Computed properties of MgAuP (P63/mmc)

MgAuP was derived from CaAuP (P63/mmc) by replacing Ca by Mg.

Method
Structure relaxed by r2SCAN in the program VASP. Also run on that structure: the hybrid HSE06 (VASP). Relaxed separately: PBEsol (VASP) and the machine-learned potential MACE-MPA-0.

Computing times, on virtual CPUs of a shared Intel Xeon server
Method | k-points | One run
r2SCAN (VASP) | 10×10×5 | not given
r2SCAN (GPAW) | 10×10×5 | 2.7 min on 8 CPUs
PBEsol (VASP) | 10×10×5 | not given
SCAN (VASP) | 10×10×5 | not given
TM (VASP) | 10×10×5 | not given
HSE06 (VASP) | 10×10×6 | not given
MACE-MPA-0 | n/a | under 1 s on 1 CPU
One run is the wall time to compute the 6-atom cell from scratch, at fixed geometry with those k-points, plus any analysis of its bands, orbitals and charges, which differs between methods. HSE06 (VASP) takes its exact exchange from every second k-point along each axis.

A machine-learned potential finds that this structure, once disturbed, distorts and gains at least 63 meV per atom. The formation energy's elemental references include orthorhombic P. HSE06 tends to make a metal's bands too wide and its moments too large, so a GGA is often nearer to measurement. The density of states is a broadened average over interpolated bands, and can be 20% or more from the value at the Fermi level itself.

Structure
The crystal is hexagonal, P63/mmc (No. 194), with a = 4.169 Å, c = 7.243 Å. Its sites are P 2d (2/3, 1/3, 1/4); Mg 2a (0, 0, 0); Au 2c (1/3, 2/3, 1/4).

Properties
Formation energy (eV/atom): r2SCAN gives −0.325, PBEsol gives −0.318, MACE-MPA-0 gives −0.253
Volume per atom (Å³): r2SCAN gives 18.17, PBEsol gives 17.95, MACE-MPA-0 gives 18.39
Density of states at E_F (states/eV per atom): r2SCAN gives 0.14, HSE06 gives 0.08, PBEsol gives 0.20
Highest phonon at Γ (cm⁻¹): PBEsol gives 250, MACE-MPA-0 gives 235

It has no band gap in r2SCAN. It has none in HSE06 either. Local-orbital BLYP in the program SIESTA disagrees on the volume per atom, giving 20.00 Å³.

Stability
At 0 K, PBEsol finds it unstable, with imaginary vibration at the zone centre (down to 105i cm⁻¹).